Relaxed structures: LuYO2F2

In LuYO2F2, one F atom in 8 (next to 3 F, 1 Lu, 3 O and 3 Y) was replaced by S, Cl or Se. All runs used one cell of 24 atoms, in which the atoms and the lattice relaxed.

S substituting for F (next to 3 F, 1 Lu, 3 O and 3 Y) in LuYO2F2 (R3m), 1 in 8, spin-polarized, relaxed in PBEsol:
{"group": "R3m", "cell": {"a": 7.397, "c": 21.29}, "sites": [["F", "3a", 0, 0, 0.619], ["F", "9b", 0.0018, 0.5009, 0.3843], ["F", "9b", 0.0403, 0.5201, 0.6175], ["Lu", "3a", 0, 0, 0.2336], ["Lu", "9b", 0.1684, 0.3369, 0.5666], ["O", "3a", 0, 0, 0.1294], ["O", "3a", 0, 0, 0.867], ["O", "9b", 0.0053, 0.5027, 0.8762], ["O", "9b", 0.0056, 0.5028, 0.1297], ["S", "3a", 0, 0, 0.3568], ["Y", "3a", 0, 0, 0.7636], ["Y", "9b", 0.0059, 0.5029, 0.7691]]}

Cl substituting for F (next to 3 F, 1 Lu, 3 O and 3 Y) in LuYO2F2 (R3m), 1 in 8, relaxed in PBEsol:
{"group": "R3m", "cell": {"a": 7.385, "c": 21.462}, "sites": [["Cl", "3a", 0, 0, 0.3588], ["F", "3a", 0, 0, 0.6183], ["F", "9b", 0.0322, 0.5161, 0.6162], ["F", "9b", 0.1669, 0.3337, 0.7185], ["Lu", "3a", 0, 0, 0.2338], ["Lu", "9b", 0.1687, 0.3374, 0.5656], ["O", "3a", 0, 0, 0.1309], ["O", "3a", 0, 0, 0.8669], ["O", "9b", 0.0054, 0.5027, 0.8756], ["O", "9b", 0.0078, 0.5039, 0.1294], ["Y", "3a", 0, 0, 0.7651], ["Y", "9b", 0.0074, 0.5037, 0.77]]}

Se substituting for F (next to 3 F, 1 Lu, 3 O and 3 Y) in LuYO2F2 (R3m), 1 in 8, spin-polarized, relaxed in PBEsol:
{"group": "R3m", "cell": {"a": 7.348, "c": 23.781}, "sites": [["F", "3a", 0, 0, 0.3946], ["F", "9b", 0.0003, 0.5002, 0.6031], ["F", "9b", 0.1813, 0.3627, 0.7278], ["Lu", "3a", 0, 0, 0.7686], ["Lu", "9b", 0.0021, 0.5011, 0.7736], ["O", "3a", 0, 0, 0.1355], ["O", "3a", 0, 0, 0.8641], ["O", "9b", 0.1695, 0.3391, 0.4612], ["O", "9b", 0.1708, 0.3417, 0.1998], ["Se", "3a", 0, 0, 0.6445], ["Y", "3a", 0, 0, 0.227], ["Y", "9b", 0.1705, 0.341, 0.5566]]}
